Crystal record: Hf2Ir2Co2InPb (P-4m2)

This crystal was modelled from HfIrCoIn (F-43m) by replacing 50% of the In by Zn in an ordered pattern, then replacing Zn by Pb.

How was it computed?
r2SCAN: meta-GGA DFT (VASP), gave the structure
PBEsol: plane-wave DFT (VASP), relaxed for itself
PET-OMat-S: machine-learned potential, relaxed for itself

Computing times, on virtual CPUs of a shared Intel Xeon server
Method | k-points | One run
r2SCAN (VASP) | 9×9×6 | not given
PBEsol (VASP) | 9×9×6 | not given
TPSS (VASP) | 9×9×6 | not given
MS0 (VASP) | 9×9×6 | not given
PET-OMat-S | n/a | under 1 s on 1 CPU
PBEsol+DMFT (w2dynamics) | 8×8×6 | 6.1 min on 8 CPUs
One run is the wall time to compute the 8-atom cell from scratch, at fixed geometry with those k-points, plus any analysis of its bands, orbitals and charges, which differs between methods. DMFT's k-points and times are for primitive cells, which can have fewer atoms, and one run covers its bands and all the iterations of its loop.

r2SCAN tends to overstate a metal's moments. Optical values are for the mean permittivity over polarisations, from direct transitions, broadened by 0.1 eV or more, and lack excitons, local fields and phonons. They have a k-mesh of their own (14×14×10), which can leave them a few per cent off. Free electrons have Gaussian fillings of 0.2 eV here, and an assumed damping of 0.1 eV. In tests on known metals, the reflectance of orange or red light was typically 5 points off, but up to 30 in coloured ones such as copper and gold. Bulk Hf2Ir2Co2InPb was computed with parallel spins. At its relaxed geometry under PBEsol, the lower of two antiparallel starts ends within 15 meV per magnetic atom, so the true order is left open. That test may not hold for r2SCAN, which finds much larger moments.

Where are the atoms?
The crystal is tetragonal (P-4m2). Its primitive cell in POSCAR format:
Hf2Ir2Co2InPb
1.0
0 -3.2186 3.2186
0 -3.2186 -3.2186
6.4352 0 0
Co Pb In Hf Ir
2 1 1 2 2
Direct
0 0.5 0.7563
0.5 0 0.2437
0 0 0.5
0.5 0.5 0
0 0 0
0.5 0.5 0.5
0 0.5 0.2464
0.5 0 0.7536

What does the calculation predict?
Method | Formation energy (eV/atom) | Spin moment per atom (μB) | Volume per atom (Å³) | Reflectance at 589 nm (%)
r2SCAN | −0.457 | 0.38 | 16.67 | 48.2
PBEsol | −0.340 | 0.37 | 16.24 | 51.8
PET-OMat-S | −0.331 | n/a | 16.92 | n/a

It has no band gap in r2SCAN. BLYP in the program Quantum ESPRESSO disagrees on the spin moment per atom, giving 0.00 μB. LDA in the program GPAW has no result, as it relaxes the crystal to another structure. r2SCAN-L in the program VASP has no result, as it failed a test of convergence. Dynamical mean-field theory (PBEsol+DMFT in w2dynamics; U = 7.3 eV and J = 0.88 eV on Co d) describes the paramagnet at 600 K. Such results depend on U and J. The paramagnet is a bad metal, in which d electrons of Co scatter too strongly to form quasiparticles, so it has no mass enhancement. It has unscreened d moments of up to 1.1 μB.

What is known of its stability?
At 0 K, PET-OMat-S finds no imaginary vibration in a supercell of 64 atoms.